Computed properties of Ta2Mo4B3C (Amm2)

This crystal was derived from TaMo2B2 (P4/mbm) by replacing 25% of the B by C in an ordered pattern.

Method
Structure relaxed by r2SCAN in our DFT code. Also run on that structure: the hybrid HSE06 (our DFT code). Relaxed separately: PBEsol (our DFT code) and the machine-learned potential PET-MAD-S 1.6.

Computing times, on virtual CPUs of a shared AMD EPYC server
Method | k-points | One run
r2SCAN (our DFT code) | 5×5×9 | 53 s on 1 CPU
r2SCAN (VASP) | 5×5×9 | not given
PBEsol (our DFT code) | 5×5×9 | 27 s on 1 CPU
rSCAN (VASP) | 5×5×9 | not given
TM (VASP) | 5×5×9 | not given
HSE06 (our DFT code) | 5×5×9 | 64 s on 4 CPUs
PET-MAD-S 1.6 | n/a | under 1 s on 1 CPU
One run is the wall time to compute the 10-atom cell from scratch, at fixed geometry with those k-points, plus any analysis of its bands, orbitals and charges, which differs between methods.

The formation energy's elemental references include diamond-cubic C. HSE06 tends to make a metal's bands too wide and its moments too large, so a GGA is often nearer to measurement. The density of states is a broadened average over interpolated bands, and can be 20% or more from the value at the Fermi level itself.

Structure
data_Ta2Mo4B3C
_symmetry_space_group_name_H-M 'Amm2'
_symmetry_Int_Tables_number 38
_cell_length_a 3.166
_cell_length_b 8.544
_cell_length_c 8.592
_cell_angle_alpha 90
_cell_angle_beta 90
_cell_angle_gamma 90
loop_
_atom_site_label
_atom_site_fract_x
_atom_site_fract_y
_atom_site_fract_z
C1 0 0 0.8877
B1 0 0 0.1141
B2 0 0.388 0.0001
Mo1 0.5 0 0.6736
Mo2 0.5 0 0.328
Mo3 0.5 0.3311 0.498
Ta1 0 0.2522 0.2502

Properties
Property | r2SCAN | HSE06 | PBEsol | PET-MAD-S 1.6
Formation energy (eV/atom) | −0.291 | n/a | −0.315 | −0.331
Volume per atom (Å³) | 11.62 | n/a | 11.45 | 11.66
Bulk modulus (GPa) | n/a | n/a | 303 | 255
Density of states within 0.4 eV of E_F (states/eV per atom) | 0.50 | 0.42 | 0.52 | n/a
Shear modulus (GPa) | n/a | n/a | 147 | 143
Debye temperature from elasticity (K) | n/a | n/a | 529 | 520

It has no band gap in r2SCAN, and the states at the Fermi level are mainly Mo d and Ta d. It has none in HSE06 either.

Stability
At 0 K, PBEsol finds no imaginary vibration at the zone centre.